Orthorhombic In2Al2PSbAs2 from first principles

In2Al2PSbAs2 was built from In2Al2PAs3 (Cmm2; itself made from InAs by substitution) by replacing 33.3% of the As by Sb in an ordered pattern.

Method
We optimised the atoms and lattice with plane-wave HSE06 in VASP, keeping the symmetry. For comparison we relaxed it with r2SCAN (VASP).

Computing times, on virtual CPUs of a shared Intel Xeon server
Method | k-points | One run
HSE06 (VASP) | 2×2×2 | not given
r2SCAN (VASP) | 4×4×4 | not given
rSCAN (GPAW) | 4×4×4 | 9.7 min on 6 CPUs
TASK (GPAW) | 4×4×4 | 5.3 min on 2 CPUs
HSE12 (VASP) | 3×3×3 | not given
G0W0@r2SCAN (VASP) | 3×3×3 | not given
evGW0@PBEsol (VASP) | 2×2×2 | not given
One run is the wall time to compute the 8-atom cell from scratch, at fixed geometry with those k-points, plus any analysis of its bands, orbitals and charges, which differs between methods. Semilocal runs correct the energies, forces and stresses of HSE06 (VASP) and HSE12 (VASP) for a coarse k-mesh, and a single run's time leaves them out.

Spin-orbit coupling is left out of the properties listed below, though the crystal holds Sb. The formation energy's elemental references include orthorhombic P. The HSE06 k-mesh is coarse, which can put its gap about 0.1 eV off.

Structure
The crystal is orthorhombic (Cmm2). Its primitive cell in extended XYZ format, in Å:
8
Lattice="-0.0026 -5.9431 0 5.9431 0.0203 0 0 0 5.9561" pbc="T T T"
Al 1.391 -4.545 1.511
Al 4.549 -1.378 1.511
P 0 0 0.115
Sb 2.97 -2.961 0.137
As 2.972 0.01 2.857
As -0.001 -2.972 2.857
In 4.513 -4.5 4.44
In 1.427 -1.423 4.44

Properties
Property | Method and value
Band gap (eV) | HSE06 gives 1.09, r2SCAN gives 0.77
Formation energy (eV/atom) | HSE06 gives −0.402, r2SCAN gives −0.409
Volume per atom (Å³) | HSE06 gives 26.30, r2SCAN gives 26.38
Bulk modulus (GPa) | HSE06 gives 65, r2SCAN gives 64

In HSE06 the gap is direct; the valence edge is mainly Sb p and As p. The self-consistent evGW0@PBEsol in the program VASP gives a band gap of 0.91 eV. Local-orbital PBEsol in the program PySCF disagrees on the band gap, giving 0.32 eV. All-electron PBEsol in the program FLEUR disagrees on the band gap, giving 0.34 eV. The tight-binding model GFN1-xTB has no result, as it failed a test of convergence.

Stability
At 0 K, PBEsol in the program VASP finds no imaginary vibration at the zone centre. Its HSE06 energy of mixing from In2Al2PAs3 and In2Al2PSb3 in the Cmm2 structure is +19 meV/atom.